Relaxed structures: AlN

Films of AlN with (10-10) faces were cut to different thicknesses. Each has the bulk's composition, and bare surfaces. The in-plane lattice was held at the bulk's, and all atoms relaxed.

The (10-10) surface of AlN (P63mc), 5.4 Å film, relaxed in PBEsol (GPAW):
8
Lattice="3.1208 0 0 0 4.9958 0 0 0 16.5963" pbc="T T F"
N 1.56 3.145 6.533
Al 1.56 4.902 6.813
Al 0 2.536 7.242
N 0 0.657 7.393
N 0 3.155 9.204
Al 0 0.039 9.354
Al 1.56 2.404 9.784
N 1.56 0.647 10.064
